Relaxed structures: Bi3SbSe3Te3

Biaxial strain was applied to Bi3SbSe3Te3 in the (001) plane. Positive strain is tensile. Indices refer to the conventional cell of the ordered crystal (Cm). The atoms and the rest of the lattice relaxed, so that the only stress is the imposed one.

Bi3SbSe3Te3 (Cm), relaxed in r2SCAN (VASP):
{"group": "Cm", "cell": {"a": 21.081, "b": 4.257, "c": 7.368, "beta": 97.76}, "sites": [["Bi", "2a", 0.0932, 0, 0.6979], ["Bi", "2a", 0.0969, 0.5, 0.2044], ["Bi", "2a", 0.4069, 0.5, 0.3113], ["Sb", "2a", 0.4022, 0, 0.7907], ["Se", "2a", 0.0012, 0.5, 0.4981], ["Se", "2a", 0.1647, 0.5, 0.8928], ["Se", "2a", 0.3316, 0.5, 0.6119], ["Te", "2a", 0.1834, 0, 0.4032], ["Te", "2a", 0.3234, 0, 0.0933], ["Te", "2a", 0.4963, 0.5, 0.9964]]}

Bi3SbSe3Te3 (Cm), relaxed in LDA (CP2K):
{"group": "Cm", "cell": {"a": 19.572, "b": 4.215, "c": 7.291, "beta": 97.96}, "sites": [["Bi", "2a", 0.0975, 0, 0.6997], ["Bi", "2a", 0.1024, 0.5, 0.2059], ["Bi", "2a", 0.4009, 0.5, 0.3099], ["Sb", "2a", 0.3987, 0, 0.7856], ["Se", "2a", 0.0013, 0.5, 0.5004], ["Se", "2a", 0.1763, 0.5, 0.895], ["Se", "2a", 0.3198, 0.5, 0.6091], ["Te", "2a", 0.1951, 0, 0.4077], ["Te", "2a", 0.3121, 0, 0.0899], ["Te", "2a", 0.4958, 0.5, 0.9967]]}

Bi3SbSe3Te3 (Cm), +1% biaxial strain in the (001) plane, relaxed in r2SCAN (VASP):
{"group": "Cm", "cell": {"a": 21.29, "b": 4.299, "c": 7.334, "beta": 98.4}, "sites": [["Bi", "2a", 0.0924, 0, 0.6895], ["Bi", "2a", 0.4037, 0, 0.7945], ["Bi", "2a", 0.4077, 0.5, 0.3013], ["Sb", "2a", 0.0969, 0.5, 0.2103], ["Se", "2a", 0.1667, 0, 0.3906], ["Se", "2a", 0.3369, 0, 0.1051], ["Se", "2a", 0.4989, 0, 0.5016], ["Te", "2a", 0.0036, 0, 0.0039], ["Te", "2a", 0.175, 0.5, 0.9087], ["Te", "2a", 0.3181, 0.5, 0.5945]]}

Bi3SbSe3Te3 (Cm), +1% biaxial strain in the (001) plane, relaxed in PBEsol (GPAW):
{"group": "Cm", "cell": {"a": 20.001, "b": 4.261, "c": 7.25, "beta": 98.4}, "sites": [["Bi", "2a", 0.0979, 0, 0.6903], ["Bi", "2a", 0.3987, 0, 0.7931], ["Bi", "2a", 0.4036, 0.5, 0.3018], ["Sb", "2a", 0.1004, 0.5, 0.2125], ["Se", "2a", 0.1771, 0, 0.39], ["Se", "2a", 0.327, 0, 0.105], ["Se", "2a", 0.4992, 0, 0.5001], ["Te", "2a", 0.0039, 0, 0.0036], ["Te", "2a", 0.1854, 0.5, 0.9107], ["Te", "2a", 0.3068, 0.5, 0.5929]]}

Bi3SbSe3Te3 (Cm), +1% biaxial strain in the (001) plane, relaxed in LDA (CP2K):
{"group": "Cm", "cell": {"a": 19.769, "b": 4.257, "c": 7.237, "beta": 98.55}, "sites": [["Bi", "2a", 0.0988, 0, 0.6908], ["Bi", "2a", 0.3977, 0, 0.7931], ["Bi", "2a", 0.4033, 0.5, 0.3005], ["Sb", "2a", 0.1006, 0.5, 0.2146], ["Se", "2a", 0.1788, 0, 0.3921], ["Se", "2a", 0.3252, 0, 0.1041], ["Se", "2a", 0.499, 0, 0.4995], ["Te", "2a", 0.0039, 0, 0.003], ["Te", "2a", 0.1869, 0.5, 0.9113], ["Te", "2a", 0.3057, 0.5, 0.5909]]}

Bi3SbSe3Te3 (Cm), +2% biaxial strain in the (001) plane, relaxed in r2SCAN (VASP):
{"group": "Cm", "cell": {"a": 21.5, "b": 4.342, "c": 7.303, "beta": 99.01}, "sites": [["Bi", "2a", 0.0917, 0, 0.6902], ["Bi", "2a", 0.4045, 0, 0.7935], ["Bi", "2a", 0.4086, 0.5, 0.3005], ["Sb", "2a", 0.0959, 0.5, 0.2113], ["Se", "2a", 0.165, 0, 0.3928], ["Se", "2a", 0.3386, 0, 0.1032], ["Se", "2a", 0.499, 0, 0.5013], ["Te", "2a", 0.0035, 0, 0.004], ["Te", "2a", 0.1733, 0.5, 0.9106], ["Te", "2a", 0.3198, 0.5, 0.5925]]}

Bi3SbSe3Te3 (Cm), +2% biaxial strain in the (001) plane, relaxed in PBEsol (GPAW):
{"group": "Cm", "cell": {"a": 20.199, "b": 4.303, "c": 7.204, "beta": 99.01}, "sites": [["Bi", "2a", 0.0955, 0, 0.6984], ["Bi", "2a", 0.1008, 0.5, 0.208], ["Bi", "2a", 0.4027, 0.5, 0.309], ["Sb", "2a", 0.4004, 0, 0.7869], ["Se", "2a", 0.0005, 0.5, 0.5], ["Se", "2a", 0.1713, 0.5, 0.8962], ["Se", "2a", 0.3245, 0.5, 0.6085], ["Te", "2a", 0.192, 0, 0.4087], ["Te", "2a", 0.316, 0, 0.0878], ["Te", "2a", 0.4964, 0.5, 0.9965]]}

Bi3SbSe3Te3 (Cm), +2% biaxial strain in the (001) plane, relaxed in LDA (CP2K):
{"group": "Cm", "cell": {"a": 19.965, "b": 4.299, "c": 7.187, "beta": 99.18}, "sites": [["Bi", "2a", 0.0984, 0, 0.6916], ["Bi", "2a", 0.398, 0, 0.7919], ["Bi", "2a", 0.4042, 0.5, 0.3004], ["Sb", "2a", 0.0998, 0.5, 0.215], ["Se", "2a", 0.1774, 0, 0.3938], ["Se", "2a", 0.3268, 0, 0.1029], ["Se", "2a", 0.4993, 0, 0.4996], ["Te", "2a", 0.0036, 0, 0.0028], ["Te", "2a", 0.1858, 0.5, 0.9129], ["Te", "2a", 0.3067, 0.5, 0.589]]}

Bi3SbSe3Te3 (Cm), +3% biaxial strain in the (001) plane, relaxed in r2SCAN (VASP):
{"group": "Cm", "cell": {"a": 21.712, "b": 4.384, "c": 7.274, "beta": 100.31}, "sites": [["Bi", "2a", 0.0907, 0, 0.7038], ["Bi", "2a", 0.0947, 0.5, 0.2113], ["Bi", "2a", 0.409, 0.5, 0.3056], ["Sb", "2a", 0.4048, 0, 0.7841], ["Se", "2a", 0.001, 0.5, 0.4988], ["Se", "2a", 0.1599, 0.5, 0.9046], ["Se", "2a", 0.3364, 0.5, 0.599], ["Te", "2a", 0.1787, 0, 0.4161], ["Te", "2a", 0.3281, 0, 0.0811], ["Te", "2a", 0.4965, 0.5, 0.9956]]}

Bi3SbSe3Te3 (Cm), +3% biaxial strain in the (001) plane, relaxed in PBEsol (GPAW):
{"group": "Cm", "cell": {"a": 20.397, "b": 4.345, "c": 7.162, "beta": 99.72}, "sites": [["Bi", "2a", 0.0947, 0, 0.6992], ["Bi", "2a", 0.1002, 0.5, 0.2096], ["Bi", "2a", 0.4033, 0.5, 0.3078], ["Sb", "2a", 0.4012, 0, 0.7858], ["Se", "2a", 0.0003, 0.5, 0.5001], ["Se", "2a", 0.1697, 0.5, 0.8984], ["Se", "2a", 0.3261, 0.5, 0.6061], ["Te", "2a", 0.1905, 0, 0.4113], ["Te", "2a", 0.3175, 0, 0.0852], ["Te", "2a", 0.4966, 0.5, 0.9965]]}

Bi3SbSe3Te3 (Cm), +3% biaxial strain in the (001) plane, relaxed in LDA (CP2K):
{"group": "Cm", "cell": {"a": 20.16, "b": 4.341, "c": 7.139, "beta": 99.84}, "sites": [["Bi", "2a", 0.095, 0, 0.7002], ["Bi", "2a", 0.1017, 0.5, 0.2099], ["Bi", "2a", 0.4019, 0.5, 0.307], ["Sb", "2a", 0.401, 0, 0.784], ["Se", "2a", 0.0004, 0.5, 0.5003], ["Se", "2a", 0.1715, 0.5, 0.8989], ["Se", "2a", 0.3241, 0.5, 0.6042], ["Te", "2a", 0.1923, 0, 0.4134], ["Te", "2a", 0.3154, 0, 0.0846], ["Te", "2a", 0.4967, 0.5, 0.9976]]}

Bi3SbSe3Te3 (Cm), +3% biaxial strain in the (001) plane, other dimensions held, relaxed in r2SCAN (VASP):
{"group": "Cm", "cell": {"a": 21.712, "b": 4.384, "c": 7.373, "beta": 97.98}, "sites": [["Bi", "2a", 0.0903, 0, 0.6849], ["Bi", "2a", 0.406, 0, 0.7995], ["Bi", "2a", 0.4105, 0.5, 0.3048], ["Sb", "2a", 0.0938, 0.5, 0.2064], ["Se", "2a", 0.1615, 0, 0.3838], ["Se", "2a", 0.3419, 0, 0.1122], ["Se", "2a", 0.499, 0, 0.5009], ["Te", "2a", 0.0035, 0, 0.0037], ["Te", "2a", 0.1698, 0.5, 0.9011], ["Te", "2a", 0.3236, 0.5, 0.6027]]}

Bi3SbSe3Te3 (Cm), +3% biaxial strain in the (001) plane, other dimensions held, relaxed in PBEsol (GPAW):
{"group": "Cm", "cell": {"a": 20.397, "b": 4.345, "c": 7.305, "beta": 98.07}, "sites": [["Bi", "2a", 0.094, 0, 0.6953], ["Bi", "2a", 0.0988, 0.5, 0.2029], ["Bi", "2a", 0.4044, 0.5, 0.3134], ["Sb", "2a", 0.4021, 0, 0.7911], ["Se", "2a", 0.0006, 0.5, 0.4998], ["Se", "2a", 0.1678, 0.5, 0.8894], ["Se", "2a", 0.3283, 0.5, 0.6155], ["Te", "2a", 0.1878, 0, 0.4001], ["Te", "2a", 0.3198, 0, 0.0958], ["Te", "2a", 0.4964, 0.5, 0.9966]]}

Bi3SbSe3Te3 (Cm), +3% biaxial strain in the (001) plane, other dimensions held, relaxed in LDA (CP2K):
{"group": "Cm", "cell": {"a": 20.16, "b": 4.341, "c": 7.296, "beta": 98.18}, "sites": [["Bi", "2a", 0.0946, 0, 0.6972], ["Bi", "2a", 0.1002, 0.5, 0.2034], ["Bi", "2a", 0.4032, 0.5, 0.3125], ["Sb", "2a", 0.4015, 0, 0.7883], ["Se", "2a", 0.0008, 0.5, 0.5006], ["Se", "2a", 0.17, 0.5, 0.891], ["Se", "2a", 0.326, 0.5, 0.6122], ["Te", "2a", 0.1896, 0, 0.4028], ["Te", "2a", 0.3178, 0, 0.095], ["Te", "2a", 0.4963, 0.5, 0.9971]]}
